Relaxed structures: Nb2O3

The amount of Ta in Nb2O3 was varied, by putting it in place of one Nb atom in cells of 20 and 10 atoms. In each cell the atoms and the lattice relaxed.

Nb2O3 (C2/c), relaxed in HSE06:
{"group": "C2/c", "cell": {"a": 9.326, "b": 5.203, "c": 5.148, "beta": 116.83}, "sites": [["Nb", "8f", 0.0832, 0.2088, 0.0317], ["O", "4e", 0, 0.4499, 0.25], ["O", "8f", 0.1797, 0.1355, 0.7409]]}

Ta substituting for Nb in Nb2O3 (C2/c), 12.5% Ta, relaxed in r2SCAN:
20
Lattice="-0.007 -5.2352 0.0005 -4.6677 2.6115 -0.0122 0.0362 2.6185 -9.2389" pbc="T T T"
Ta -3.92 1.101 -9.093
O -3.503 -0.673 -8.139
O -0.523 -0.271 -8.083
O -2.281 1.9 -8.052
Nb -1.842 -1.528 -7.077
Nb -0.441 1.512 -6.785
O -0.031 -1.916 -5.825
O -1.731 0.254 -5.784
O -3.436 3.319 -5.747
Nb -3.023 1.512 -4.779
Nb -1.626 -1.527 -4.481
O -1.214 -3.331 -3.518
O -2.915 -0.271 -3.472
O -4.619 1.897 -3.435
Nb -4.208 -1.533 -2.483
Nb -2.799 1.516 -2.171
O -2.392 -1.899 -1.192
O -4.069 0.246 -1.141
O -1.111 0.734 -1.103
Nb -0.701 -1.094 -0.147

Ta substituting for Nb in Nb2O3 (C2/c), 12.5% Ta, relaxed in PBEsol:
20
Lattice="-0.0058 -5.2168 0.001 -4.6082 2.6033 -0.0046 0.0506 2.6102 -9.2401" pbc="T T T"
Ta -3.858 1.103 -9.086
O -3.446 -0.678 -8.147
O -0.51 -0.261 -8.083
O -2.236 1.892 -8.031
Nb -1.808 -1.516 -7.075
Nb -0.423 1.504 -6.784
O -0.019 -1.906 -5.84
O -1.699 0.249 -5.781
O -3.382 3.31 -5.727
Nb -2.976 1.503 -4.776
Nb -1.595 -1.514 -4.477
O -1.191 -3.321 -3.532
O -2.87 -0.261 -3.469
O -4.552 1.891 -3.413
Nb -4.149 -1.519 -2.477
Nb -2.757 1.506 -2.165
O -2.358 -1.891 -1.205
O -4.016 0.241 -1.138
O -1.095 0.731 -1.086
Nb -0.694 -1.098 -0.148

Ta substituting for Nb in Nb2O3 (C2/c), 12.5% Ta, relaxed in HSE06:
20
Lattice="-0.0057 -5.2076 -0.0001 -4.6659 2.5988 -0.0218 0.0158 2.6037 -9.1796" pbc="T T T"
Ta -3.934 1.094 -9.04
O -3.524 -0.673 -8.089
O -0.541 -0.267 -8.027
O -2.288 1.886 -8.006
Nb -1.855 -1.527 -7.033
Nb -0.456 1.505 -6.742
O -0.05 -1.91 -5.785
O -1.743 0.249 -5.748
O -3.441 3.302 -5.723
Nb -3.031 1.508 -4.753
Nb -1.635 -1.523 -4.457
O -1.227 -3.314 -3.497
O -2.924 -0.268 -3.456
O -4.619 1.886 -3.429
Nb -4.213 -1.53 -2.478
Nb -2.805 1.514 -2.167
O -2.397 -1.885 -1.19
O -4.07 0.246 -1.142
O -1.107 0.736 -1.109
Nb -0.698 -1.081 -0.145

Ta substituting for Nb in Nb2O3 (C2/c), 25% Ta, relaxed in r2SCAN:
10
Lattice="2.35 0.008 -4.6066 -0.0139 -5.2367 0.002 -4.668 2.6061 -0.0168" pbc="T T T"
Ta -1.618 -1.521 -4.469
O -1.206 -3.292 -3.514
O -2.888 -0.281 -3.469
O 0.024 -0.721 -3.427
Nb 0.459 -4.15 -2.461
Nb -2.802 1.506 -2.173
O -2.4 -1.91 -1.198
O -4.073 0.233 -1.149
O -1.116 0.728 -1.113
Nb -0.707 -1.1 -0.152

Ta substituting for Nb in Nb2O3 (C2/c), 25% Ta, relaxed in PBEsol:
10
Lattice="2.3286 0.0076 -4.6107 -0.0117 -5.2197 0.0026 -4.6106 2.5996 -0.009" pbc="T T T"
Ta -1.591 -1.51 -4.464
O -1.184 -3.29 -3.524
O -2.852 -0.269 -3.465
O 0.034 -0.718 -3.41
Nb 0.459 -4.129 -2.462
Nb -2.763 1.499 -2.167
O -2.364 -1.901 -1.208
O -4.022 0.231 -1.145
O -1.1 0.725 -1.097
Nb -0.698 -1.102 -0.153

Ta substituting for Nb in Nb2O3 (C2/c), 25% Ta, relaxed in HSE06:
10
Lattice="2.3377 0.0056 -4.5795 -0.0111 -5.21 0.0006 -4.6639 2.5953 -0.0258" pbc="T T T"
Ta -1.623 -1.513 -4.449
O -1.215 -3.28 -3.499
O -2.895 -0.275 -3.452
O 0.026 -0.723 -3.411
Nb 0.454 -4.137 -2.449
Nb -2.806 1.503 -2.17
O -2.404 -1.899 -1.199
O -4.072 0.233 -1.149
O -1.112 0.73 -1.12
Nb -0.704 -1.088 -0.15
